Relaxed structures from a DFT study of K on C's site in SiC (F-43m)

They can include metastable forms and reference structures, such as a clean host or a free molecule. Learned potentials proposed many of the starting structures, and made any amorphous part.

A periodic cell (C35KSi36, charge -1), relaxed in r2SCAN:
72
Lattice="0 -4.3567 8.7134 8.7134 0 4.3567 -4.3567 8.7134 0" pbc="T T T"
C -1.121 3.296 1.043
K 1.107 1.091 1.095
Si -2.191 4.351 2.214
Si 0.021 6.502 2.19
Si -0.483 2.653 2.649
Si 2.661 -0.471 2.659
C 1.061 -1.108 3.301
C -1.1 1.049 3.297
C 3.291 1.131 3.282
C 1.122 3.284 3.29
C 3.263 5.389 3.258
C -1.1 5.456 3.274
C 1.08 7.614 3.256
Si 6.529 2.189 4.349
Si 4.354 4.346 4.349
Si 2.182 6.514 4.325
Si 0.005 0.007 4.377
Si 4.38 -0.019 4.365
Si -2.191 2.221 4.367
Si 2.176 2.186 4.364
Si -0.031 4.354 4.377
Si -2.166 6.52 4.392
C 3.27 -1.082 5.433
C 1.099 1.098 5.449
C 3.264 3.275 5.441
C 1.08 5.458 5.443
C 5.458 1.096 5.454
C -1.099 3.266 5.487
C -3.274 5.432 5.462
C 5.437 5.45 5.451
C 3.246 7.599 5.486
Si -0.007 -2.167 6.532
Si 4.369 -2.138 6.549
Si 2.222 0.002 6.546
Si 6.552 0 6.538
Si -0.006 2.183 6.545
Si 4.349 2.204 6.533
Si -2.183 4.344 6.549
Si 2.17 4.37 6.527
Si 4.352 6.534 6.536
C 1.04 -1.064 7.597
C 5.498 -1.083 7.619
C -1.095 1.088 7.626
C 3.272 1.137 7.613
C -3.234 3.236 7.605
C 1.084 3.271 7.62
C 5.402 3.278 7.628
C -1.069 5.394 7.608
C 3.266 5.455 7.62
Si 2.656 -1.7 8.219
Si 6.548 -2.168 8.709
Si -0.009 0.002 8.703
Si 4.362 0.005 8.668
Si -2.185 2.166 8.713
Si 2.179 2.188 8.689
Si 0.009 4.355 8.711
Si 4.335 4.358 8.703
C 5.447 -3.274 9.794
C 3.295 -1.08 9.834
C 7.626 -1.084 9.806
C 1.101 1.069 9.794
C 5.437 1.101 9.793
C -1.064 3.236 9.774
C 3.258 3.263 9.754
Si 4.373 -2.174 10.88
Si 2.183 -0.025 10.884
Si 6.527 0.01 10.883
Si 4.312 2.172 10.881
Si 2.189 4.313 10.884
C 7.598 -3.22 11.955
C 5.45 -1.089 11.976
Si 3.867 3.876 12.583

A periodic cell (C35KSi36, charge -1, atomic moments summing to 1 μB), relaxed in r2SCAN:
72
Lattice="0 -4.3567 8.7134 8.7134 0 4.3567 -4.3567 8.7134 0" pbc="T T T"
C -1.116 3.289 1.036
K 1.359 1.383 1.364
Si -2.183 4.348 2.223
Si 0.017 6.513 2.196
Si 2.648 -0.493 2.639
Si -0.51 2.67 2.671
C 1.048 -1.118 3.293
C -1.098 1.038 3.292
C 3.305 1.111 3.293
C 1.123 3.3 3.297
C 3.272 5.433 3.262
C -1.095 5.459 3.278
C 1.126 7.609 3.261
Si 0.004 0.002 4.373
Si 4.396 -0.018 4.366
Si -2.179 2.224 4.357
Si 2.182 2.188 4.37
Si 6.529 2.18 4.351
Si -0.041 4.347 4.377
Si 4.36 4.358 4.353
Si -2.162 6.523 4.386
Si 2.159 6.49 4.354
C 3.281 -1.077 5.427
C 1.098 1.1 5.44
C 3.271 3.279 5.436
C 3.227 7.575 5.444
C 5.468 1.095 5.464
C -1.102 3.263 5.5
C -3.273 5.432 5.469
C 1.074 5.444 5.451
C 5.438 5.452 5.455
Si -0.007 -2.177 6.536
Si 4.365 -2.134 6.549
Si 2.23 0.006 6.544
Si 6.558 -0.007 6.537
Si -0.002 2.18 6.546
Si 4.354 2.211 6.536
Si 2.171 4.361 6.53
Si 4.346 6.527 6.534
Si -2.191 4.342 6.554
C 1.04 -1.069 7.6
C 5.504 -1.088 7.615
C -1.093 1.085 7.621
C 3.272 1.151 7.611
C -3.278 3.21 7.585
C 1.09 3.268 7.623
C 5.394 3.285 7.636
C -1.078 5.398 7.609
C 3.262 5.445 7.626
Si 2.677 -1.676 8.208
Si 6.55 -2.165 8.704
Si -0.008 0.003 8.703
Si 4.356 -0.004 8.653
Si -2.189 2.158 8.706
Si 2.18 2.188 8.701
Si -0.002 4.352 8.697
Si 4.335 4.356 8.718
C -1.068 3.234 9.749
C 5.432 -3.267 9.781
C 3.301 -1.066 9.846
C 7.625 -1.091 9.809
C 1.104 1.069 9.795
C 5.447 1.086 9.779
C 3.257 3.26 9.802
Si 4.375 -2.17 10.89
Si 2.189 0.001 10.896
Si 6.531 0.006 10.881
Si 4.353 2.139 10.852
Si 2.155 4.341 10.858
C 7.573 -3.267 11.933
C 5.45 -1.088 11.979
Si 4.153 4.153 12.869

A periodic cell (C35KSi36, charge +1), relaxed in r2SCAN:
72
Lattice="0 -4.3567 8.7134 8.7134 0 4.3567 -4.3567 8.7134 0" pbc="T T T"
C -1.177 3.326 1.057
Si -0.253 2.172 2.155
Si -2.229 4.379 2.185
Si 0.054 6.469 2.211
Si 2.665 -0.534 2.763
C 1.065 3.188 3.177
C 1.034 -1.125 3.323
C -1.164 1.083 3.329
C 3.332 1.1 3.314
C -1.1 5.401 3.28
C 3.246 5.435 3.262
C 1.122 7.609 3.279
Si 2.167 2.177 4.335
Si 6.482 2.215 4.342
Si -0.017 4.3 4.341
Si -0.027 0.019 4.376
Si 4.418 -0.008 4.398
Si 8.455 0.031 4.383
Si 4.33 4.369 4.355
Si -2.186 6.476 4.414
Si 2.166 6.497 4.353
C 1.07 1.121 5.428
C 3.25 3.271 5.428
C 1.092 5.408 5.41
C 3.261 -1.089 5.452
C 5.457 1.103 5.474
C -1.114 3.273 5.471
C -3.293 5.433 5.481
C 5.404 5.466 5.459
C 3.186 7.589 5.485
Si -0.033 -2.167 6.533
Si 2.173 0.068 6.495
Si -0.021 2.195 6.547
Si 4.351 2.209 6.528
Si 2.174 4.346 6.534
Si 0.052 6.532 6.501
Si 4.323 6.537 6.547
Si 6.512 0.001 6.57
Si -2.202 4.368 6.566
C 5.456 -1.085 7.635
C 1.029 -1.035 7.58
C -1.118 1.122 7.639
C 3.266 1.135 7.617
C 1.087 3.261 7.625
C 5.423 3.284 7.635
C -1.039 5.435 7.585
C 3.248 5.443 7.632
C -3.316 3.352 7.726
Si 2.657 -1.64 8.142
Si 6.534 -2.167 8.716
Si -0.031 0.026 8.718
Si 4.403 0.076 8.706
Si 2.177 2.189 8.719
Si 6.501 2.213 8.749
Si 0.034 4.342 8.716
Si 4.332 4.358 8.725
Si -2.208 2.2 8.759
K 1.969 -3.273 9.81
C 5.434 -3.263 9.795
C 7.6 -1.069 9.815
C 3.322 -1.042 9.77
C 1.101 1.066 9.794
C 5.432 1.145 9.845
C -1.033 3.214 9.844
C 3.252 3.277 9.816
Si 4.393 -2.156 10.886
Si 2.175 -0.022 10.86
Si 6.518 0.03 10.907
Si 4.328 2.212 10.931
Si 2.152 4.358 10.878
C 7.539 -3.223 11.946
C 5.418 -1.057 11.977

A periodic cell (C35KSi36, charge +1, atomic moments summing to 0.9 μB), relaxed in r2SCAN:
72
Lattice="0 -4.3567 8.7134 8.7134 0 4.3567 -4.3567 8.7134 0" pbc="T T T"
K 1.108 1.083 1.106
C -1.121 3.296 1.051
Si -2.214 4.375 2.197
Si 0.029 6.497 2.187
Si 2.636 -0.459 2.637
Si -0.453 2.639 2.623
C 1.061 -1.109 3.295
C -1.104 1.069 3.293
C 3.294 1.116 3.283
C 1.122 3.284 3.285
C -1.095 5.445 3.272
C 3.263 5.406 3.257
C 1.093 7.615 3.262
Si 4.35 4.343 4.348
Si 2.169 6.501 4.336
Si 0.001 0.011 4.375
Si 4.394 -0.012 4.381
Si -2.204 2.212 4.386
Si 2.18 2.186 4.365
Si 6.519 2.185 4.352
Si -0.021 4.363 4.389
Si -2.17 6.509 4.396
C 3.273 -1.086 5.448
C 1.089 1.106 5.439
C 3.265 3.27 5.442
C 1.089 5.446 5.445
C 5.43 5.451 5.444
C 5.458 1.098 5.458
C -1.098 3.268 5.482
C -3.273 5.433 5.462
C 3.246 7.602 5.481
Si -0.004 -2.173 6.523
Si 4.394 -2.156 6.528
Si 2.198 0.033 6.516
Si 6.543 0.009 6.537
Si -0.005 2.184 6.549
Si 4.352 2.197 6.532
Si -2.188 4.35 6.544
Si 2.179 4.356 6.535
Si 4.351 6.524 6.537
C 1.051 -1.061 7.593
C 5.483 -1.081 7.62
C -1.094 1.087 7.626
C 3.272 1.117 7.616
C -3.249 3.238 7.609
C 1.087 3.268 7.622
C 5.415 3.274 7.628
C -1.067 5.408 7.603
C 3.266 5.447 7.622
Si 2.623 -1.731 8.246
Si 6.548 -2.172 8.707
Si -0.005 0.012 8.709
Si 4.385 0.025 8.682
Si -2.188 2.161 8.714
Si 2.177 2.184 8.696
Si 0.012 4.355 8.707
Si 4.341 4.359 8.708
C 5.44 -3.267 9.786
C 3.293 -1.077 9.816
C 7.625 -1.085 9.803
C 1.101 1.073 9.794
C 5.445 1.093 9.801
C -1.068 3.24 9.775
C 3.26 3.263 9.774
Si 4.375 -2.178 10.88
Si 2.181 -0.012 10.88
Si 6.534 0.002 10.892
Si 4.327 2.151 10.867
Si 2.161 4.337 10.859
C 7.595 -3.23 11.954
C 5.446 -1.092 11.975
Si 3.897 3.912 12.62

A periodic cell (C35KSi36, charge +3), relaxed in r2SCAN:
72
Lattice="0 -4.3567 8.7134 8.7134 0 4.3567 -4.3567 8.7134 0" pbc="T T T"
K 1.133 1.06 1.12
C -1.115 3.29 1.061
Si -2.232 4.392 2.188
Si 0.033 6.489 2.182
Si 2.627 -0.453 2.631
Si -0.413 2.611 2.582
C 1.064 -1.108 3.292
C -1.103 1.092 3.287
C 3.294 1.108 3.282
C 1.113 3.286 3.28
C -1.093 5.432 3.274
C 3.262 5.419 3.257
C 1.1 7.611 3.264
Si 4.351 4.34 4.348
Si 2.152 6.484 4.341
Si 0 0.011 4.376
Si 4.404 -0.007 4.391
Si 2.183 2.186 4.367
Si 6.511 2.182 4.355
Si -0.016 4.375 4.405
Si -2.174 6.502 4.402
C 1.081 1.111 5.433
C 3.266 3.267 5.441
C 5.425 5.455 5.438
C 3.275 -1.089 5.457
C 5.457 1.101 5.458
C -1.101 3.272 5.476
C -3.278 5.433 5.456
C 1.098 5.435 5.455
C 3.25 7.612 5.467
Si -0.002 -2.179 6.513
Si 6.533 0.022 6.535
Si 2.187 0.055 6.495
Si 4.356 2.197 6.531
Si 2.19 4.343 6.547
Si -2.199 4.359 6.536
Si 4.351 6.522 6.539
Si 0.053 6.554 6.515
Si -0.008 2.185 6.55
C 1.063 -1.067 7.594
C 5.476 -1.078 7.619
C -1.095 1.087 7.626
C 3.273 1.105 7.614
C -3.268 3.244 7.614
C 1.084 3.267 7.622
C 5.427 3.276 7.629
C -1.077 5.427 7.607
C 3.267 5.447 7.622
Si 2.585 -1.757 8.279
Si 6.55 -2.171 8.706
Si -0.002 0.021 8.708
Si 4.402 0.042 8.684
Si -2.187 2.156 8.714
Si 2.172 2.179 8.695
Si 0.013 4.354 8.705
Si 4.339 4.358 8.711
Si 6.493 2.211 8.758
C 5.436 -3.26 9.78
C 3.293 -1.077 9.8
C 7.628 -1.086 9.801
C 1.098 1.075 9.791
C 5.452 1.083 9.811
C -1.074 3.244 9.778
C 3.256 3.258 9.786
Si 4.329 2.133 10.849
Si 2.137 4.345 10.837
Si 4.38 -2.178 10.882
Si 2.178 0.003 10.872
Si 6.544 -0.01 10.9
C 7.595 -3.247 11.957
C 5.446 -1.094 11.976
Si 3.933 3.955 12.661

A periodic cell (C35KSi36, atomic moments summing to 0.4 μB), relaxed in r2SCAN:
72
Lattice="0 -4.3567 8.7134 8.7134 0 4.3567 -4.3567 8.7134 0" pbc="T T T"
K 1.091 1.056 1.097
C -1.122 3.298 1.056
Si -2.214 4.375 2.197
Si 0.021 6.504 2.19
Si -0.458 2.634 2.629
Si 2.655 -0.467 2.655
C 1.056 -1.105 3.3
C -1.11 1.064 3.299
C 3.29 1.131 3.284
C 1.119 3.282 3.283
C -1.097 5.439 3.272
C 3.262 5.387 3.257
C 1.076 7.614 3.259
Si 6.527 2.185 4.348
Si 4.351 4.343 4.346
Si 2.191 6.522 4.318
Si -0.001 0.008 4.374
Si 4.38 -0.018 4.369
Si 2.179 2.188 4.363
Si -0.017 4.367 4.389
Si -2.167 6.52 4.389
C 1.089 1.106 5.44
C 3.265 3.27 5.445
C 1.098 5.454 5.437
C 5.43 5.457 5.444
C 3.27 -1.089 5.455
C 5.458 1.094 5.454
C -1.096 3.27 5.475
C -3.271 5.434 5.459
C 3.245 7.605 5.488
Si -0.007 -2.171 6.526
Si 4.396 -2.157 6.526
Si 2.199 0.027 6.519
Si 6.541 0.004 6.537
Si -0.009 2.186 6.546
Si 4.353 2.194 6.532
Si -2.185 4.349 6.542
Si 2.178 4.363 6.533
Si 4.347 6.536 6.537
C 1.053 -1.061 7.594
C 5.48 -1.081 7.625
C -1.092 1.086 7.626
C 3.271 1.115 7.616
C -3.226 3.244 7.607
C 1.084 3.269 7.617
C 5.416 3.273 7.625
C -1.062 5.409 7.601
C 3.266 5.453 7.621
Si 2.623 -1.733 8.249
Si 6.547 -2.173 8.713
Si -0.005 0.009 8.709
Si 4.386 0.028 8.69
Si -2.183 2.17 8.71
Si 2.177 2.186 8.691
Si 6.506 2.21 8.745
Si 0.015 4.356 8.713
Si 4.339 4.359 8.704
C 3.259 3.262 9.749
C 5.449 -3.276 9.796
C 3.297 -1.078 9.819
C 7.625 -1.082 9.805
C 1.101 1.072 9.795
C 5.434 1.102 9.813
C -1.064 3.24 9.772
Si 4.38 -2.18 10.881
Si 2.183 -0.015 10.879
Si 6.532 0.005 10.891
Si 4.305 2.183 10.893
Si 2.191 4.312 10.885
C 7.602 -3.217 11.957
C 5.449 -1.09 11.977
Si 3.869 3.876 12.578

A periodic cell (C35KSi36, charge +2, atomic moments summing to 0.4 μB), relaxed in r2SCAN:
72
Lattice="0 -4.3567 8.7134 8.7134 0 4.3567 -4.3567 8.7134 0" pbc="T T T"
K 1.142 1.112 1.133
C -1.111 3.297 1.055
Si -2.209 4.382 2.2
Si 0.041 6.497 2.189
Si 2.632 -0.446 2.63
Si -0.435 2.641 2.616
C 1.072 -1.105 3.295
C -1.092 1.081 3.293
C 3.302 1.113 3.29
C 1.126 3.296 3.294
C 3.271 5.429 3.266
C -1.086 5.45 3.278
C 1.11 7.619 3.271
Si 0.011 0.017 4.382
Si 4.408 0 4.397
Si -2.196 2.216 4.392
Si 2.186 2.192 4.374
Si 6.521 2.192 4.362
Si 4.358 4.347 4.356
Si -0.013 4.372 4.402
Si -2.163 6.509 4.407
Si 2.158 6.488 4.353
C 1.096 1.111 5.445
C 3.273 3.275 5.448
C 3.281 -1.079 5.452
C 5.465 1.106 5.466
C -1.094 3.273 5.487
C -3.27 5.437 5.466
C 1.095 5.449 5.463
C 5.435 5.455 5.45
C 3.257 7.616 5.475
Si 0.008 -2.168 6.525
Si 4.397 -2.147 6.538
Si 2.203 0.045 6.52
Si 6.543 0.023 6.547
Si 4.36 2.206 6.541
Si -2.184 4.362 6.546
Si 2.189 4.356 6.547
Si 4.361 6.524 6.544
Si 0.003 2.188 6.555
C 1.061 -1.06 7.601
C 5.49 -1.076 7.625
C -1.09 1.094 7.631
C 3.278 1.124 7.624
C -3.26 3.247 7.619
C 1.092 3.274 7.631
C 5.427 3.281 7.636
C -1.069 5.417 7.615
C 3.272 5.452 7.628
Si 2.627 -1.723 8.264
Si 6.558 -2.162 8.709
Si 0.002 0.02 8.712
Si 4.39 0.029 8.687
Si -2.182 2.158 8.723
Si 2.181 2.188 8.704
Si 0.016 4.36 8.711
Si 4.348 4.364 8.714
C 5.444 -3.253 9.787
C 3.301 -1.068 9.828
C 7.634 -1.082 9.809
C 1.107 1.078 9.799
C 5.459 1.092 9.804
C -1.065 3.245 9.781
C 3.266 3.267 9.796
Si 2.145 4.351 10.845
Si 4.381 -2.169 10.889
Si 2.187 0.001 10.887
Si 6.546 0.002 10.899
Si 4.343 2.134 10.852
C 7.603 -3.243 11.964
C 5.454 -1.087 11.981
Si 3.947 3.962 12.674

A periodic cell (C35KSi36, charge +4, atomic moments summing to 0.3 μB), relaxed in r2SCAN:
72
Lattice="0 -4.3567 8.7134 8.7134 0 4.3567 -4.3567 8.7134 0" pbc="T T T"
K 1.12 1.072 1.115
C -1.114 3.287 1.069
Si -2.24 4.399 2.19
Si 0.039 6.483 2.178
Si 2.601 -0.426 2.602
Si -0.403 2.588 2.569
C 1.069 -1.105 3.289
C -1.103 1.09 3.288
C 3.289 1.104 3.28
C 1.102 3.28 3.281
C -1.094 5.437 3.276
C 3.259 5.419 3.253
C 1.098 7.612 3.262
Si 4.348 4.338 4.348
Si 2.148 6.475 4.34
Si 0.005 0.014 4.384
Si 4.41 -0.002 4.394
Si 2.177 2.18 4.376
Si 6.509 2.179 4.354
Si -0.016 4.383 4.413
Si -2.177 6.497 4.409
C 1.078 1.113 5.441
C 3.263 3.265 5.441
C 5.423 5.448 5.434
C 3.277 -1.086 5.453
C 5.457 1.102 5.455
C -1.102 3.274 5.473
C -3.28 5.435 5.458
C 1.1 5.433 5.455
C 3.253 7.611 5.458
Si 0 -2.177 6.509
Si 6.53 0.023 6.527
Si 2.189 0.062 6.491
Si 4.356 2.193 6.528
Si 2.19 4.344 6.546
Si -2.199 4.366 6.531
Si 4.356 6.515 6.533
Si 0.06 6.553 6.506
Si -0.008 2.186 6.554
C 1.069 -1.067 7.601
C 5.473 -1.077 7.616
C -1.096 1.089 7.63
C 3.275 1.102 7.617
C -3.266 3.246 7.612
C 1.085 3.27 7.624
C 5.43 3.272 7.631
C -1.076 5.436 7.61
C 3.269 5.449 7.619
Si 2.569 -1.774 8.303
Si 6.554 -2.17 8.704
Si -0.002 0.024 8.712
Si 4.407 0.044 8.687
Si -2.191 2.15 8.719
Si 2.171 2.179 8.698
Si 0.021 4.359 8.71
Si 4.342 4.364 8.712
Si 6.49 2.207 8.765
C 5.443 -3.257 9.778
C 3.29 -1.078 9.802
C 7.629 -1.084 9.801
C 1.098 1.075 9.789
C 5.455 1.078 9.813
C -1.075 3.247 9.783
C 3.262 3.257 9.787
Si 4.332 2.127 10.845
Si 2.135 4.345 10.829
Si 4.385 -2.185 10.878
Si 2.17 0.004 10.87
Si 6.546 -0.011 10.903
C 7.602 -3.253 11.958
C 5.444 -1.097 11.974
Si 3.955 3.97 12.673

A periodic cell (C35KSi36, atomic moments summing to 0.5 μB), relaxed in r2SCAN:
72
Lattice="0 -4.3567 8.7134 8.7134 0 4.3567 -4.3567 8.7134 0" pbc="T T T"
C -1.204 3.316 1.07
Si -0.284 2.167 2.175
Si 2.147 4.327 2.165
Si -2.251 4.371 2.199
Si 0.002 6.482 2.232
Si 2.665 -0.569 2.759
C 1.038 3.178 3.194
C 1.004 -1.122 3.321
C -1.194 1.075 3.345
C 3.303 1.089 3.326
C -1.121 5.374 3.291
C 3.221 5.428 3.276
C 1.108 7.598 3.287
Si 2.143 2.161 4.346
Si -0.048 0.008 4.384
Si 4.383 -0.031 4.397
Si 8.429 0.02 4.386
Si 6.46 2.205 4.353
Si -0.044 4.286 4.352
Si 4.309 4.362 4.361
Si -2.188 6.493 4.402
Si 2.138 6.489 4.364
C 1.055 1.101 5.446
C 3.227 3.266 5.433
C 1.063 5.401 5.425
C 3.246 -1.096 5.463
C 5.431 1.094 5.481
C -1.141 3.26 5.485
C -3.309 5.435 5.485
C 5.381 5.462 5.469
C 3.162 7.581 5.491
Si -0.05 -2.17 6.547
Si 2.167 0.036 6.528
Si 4.325 2.205 6.54
Si 2.149 4.338 6.54
Si 0.016 6.541 6.522
Si 6.488 -0.009 6.58
Si -0.042 2.181 6.556
Si -2.227 4.364 6.577
Si 4.299 6.536 6.56
C 1 -1.052 7.607
C 5.443 -1.092 7.648
C -1.14 1.107 7.646
C 3.24 1.147 7.626
C 1.062 3.254 7.631
C 5.4 3.277 7.646
C -1.068 5.431 7.592
C 3.224 5.433 7.642
C -3.347 3.338 7.725
Si 2.656 -1.623 8.165
Si 6.511 -2.172 8.726
Si -0.052 0.014 8.732
Si 4.348 0.044 8.704
Si 2.15 2.183 8.729
Si 0 4.336 8.713
Si 4.314 4.354 8.736
Si -2.229 2.193 8.755
Si 6.471 2.202 8.764
K 1.933 -3.283 9.826
C 5.408 -3.273 9.802
C 3.294 -1.054 9.819
C 7.576 -1.079 9.827
C 1.071 1.066 9.814
C 5.398 1.126 9.846
C -1.06 3.209 9.814
C 3.228 3.271 9.824
Si 4.363 -2.169 10.906
Si 6.492 0.02 10.913
Si 4.302 2.199 10.935
Si 2.126 4.346 10.887
C 7.515 -3.232 11.951
C 5.398 -1.068 11.989

A periodic cell (C71KSi72, charge +1, atomic moments summing to 0.8 μB), relaxed in r2SCAN:
144
Lattice="-8.7134 -6.535 6.535 -8.7134 -6.535 -6.535 8.7134 -6.535 6.535" pbc="T T T"
C -9.822 -7.653 -5.414
Si -6.101 -6.972 -3.923
C -7.647 -7.652 -3.239
C -5.422 -5.426 -3.239
Si -10.873 -8.709 -2.183
Si -8.71 -6.537 -2.152
Si -6.518 -8.759 -2.133
Si -4.316 -6.561 -2.134
C -9.803 -11.984 -1.083
C -5.443 -11.983 -1.083
C -11.948 -9.799 -1.094
C -7.629 -9.822 -1.073
C -3.265 -9.806 -1.087
C -9.796 -7.624 -1.083
C -5.442 -7.634 -1.063
C -3.256 -5.448 -1.073
Si -8.713 -13.064 0.008
Si -10.879 -10.892 0
Si -6.532 -10.903 0.009
Si -2.195 -10.896 0.003
Si -8.715 -8.72 0.008
Si -4.352 -8.722 0.014
Si 0.003 -8.695 0.004
Si -6.534 -6.544 0.013
Si -2.169 -6.536 0.01
Si -4.364 -4.366 0.006
Si -2.208 -2.217 -0.024
C -9.802 -14.157 1.091
C -5.443 -14.157 1.09
C -11.978 -11.984 1.092
C -7.623 -11.983 1.091
C -3.265 -11.985 1.093
K 1.085 -11.976 1.082
C -9.801 -9.809 1.092
C -5.443 -9.809 1.09
C -1.113 -9.78 1.064
C -7.621 -7.634 1.091
C -3.278 -7.612 1.091
C 1.091 -7.625 1.093
C -5.454 -5.449 1.09
C -1.08 -5.449 1.09
C -3.275 -3.284 1.089
C 1.091 -3.275 1.091
Si -10.879 -13.074 2.182
Si -6.533 -13.065 2.173
Si -2.193 -13.075 2.181
Si -13.05 -10.894 2.18
Si -8.712 -10.902 2.174
Si -4.365 -10.893 2.182
Si -10.893 -8.721 2.168
Si -6.531 -8.721 2.177
Si -2.214 -8.678 2.203
Si 2.181 -8.698 2.18
Si -8.711 -6.545 2.17
Si -4.364 -6.528 2.179
Si 0.002 -6.527 2.186
Si -2.17 -4.362 2.172
Si 2.18 -4.371 2.185
Si 0.002 -2.203 2.178
Si -0.443 -10.448 2.63
C -9.803 -7.634 3.242
C -11.955 -14.169 3.276
C -3.265 -14.162 3.27
C -7.628 -14.146 3.254
C -9.803 -11.983 3.266
C -5.442 -11.984 3.265
C -1.109 -12.014 3.297
C -11.98 -9.806 3.27
C -7.617 -9.821 3.255
C -3.294 -9.799 3.276
C 1.121 -9.783 3.297
C -5.447 -7.624 3.267
C -1.09 -7.601 3.276
C 3.265 -7.625 3.267
C -3.257 -5.447 3.255
C 1.091 -5.449 3.274
C -1.083 -3.273 3.266
C 3.271 -3.293 3.276
Si -6.516 -15.212 4.32
Si -8.73 -8.754 4.322
Si -6.533 -6.537 4.339
Si -4.321 -4.334 4.324
Si -10.874 -15.259 4.366
Si -8.713 -13.068 4.354
Si -4.352 -13.06 4.354
Si -10.892 -10.906 4.354
Si -6.531 -10.9 4.354
Si -2.209 -10.87 4.396
Si 2.178 -10.895 4.382
Si -4.371 -8.709 4.366
Si -0.017 -8.68 4.398
Si 4.341 -8.724 4.352
Si -2.18 -6.524 4.364
Si 2.182 -6.532 4.362
Si -0.002 -4.366 4.361
Si 4.362 -4.373 4.364
C -9.825 -18.489 5.422
C -7.654 -16.313 5.421
C -5.442 -14.134 5.442
C -7.622 -11.985 5.443
C -9.802 -9.834 5.442
C -7.589 -7.654 5.424
C -3.265 -7.627 5.449
C 5.418 -7.634 5.441
C -5.419 -5.48 5.425
C -9.798 -14.16 5.451
C -3.274 -11.984 5.461
C 1.091 -11.984 5.453
C -5.446 -9.809 5.451
C -1.09 -9.799 5.477
C 3.265 -9.809 5.452
C 1.095 -7.611 5.462
Si -6.082 -16.979 6.086
Si -9.159 -6.99 6.087
Si -4.322 -15.217 6.511
Si -6.534 -13.063 6.532
Si -2.169 -13.066 6.54
Si -8.711 -10.907 6.531
Si -4.363 -10.899 6.544
Si 0.001 -10.889 6.55
Si -6.534 -8.74 6.538
Si -2.177 -8.711 6.55
Si 2.181 -8.712 6.542
Si -4.334 -6.536 6.537
Si 4.349 -6.539 6.535
C -3.258 -14.149 7.625
C -5.453 -11.984 7.625
C -1.078 -11.985 7.627
C -3.255 -9.822 7.626
C 1.09 -9.799 7.626
C -5.419 -7.653 7.601
C -5.42 -16.318 7.657
Si -4.364 -13.071 8.708
Si -2.167 -10.904 8.713
Si 2.18 -10.888 8.704
Si -4.316 -8.759 8.736
Si -0.001 -8.711 8.711
Si 4.361 -8.711 8.702
C -3.276 -11.984 9.79
C 1.092 -11.984 9.801
C -1.084 -9.809 9.801
C 3.272 -9.798 9.776
Si -2.21 -13.097 10.858
Si 0.003 -10.896 10.872
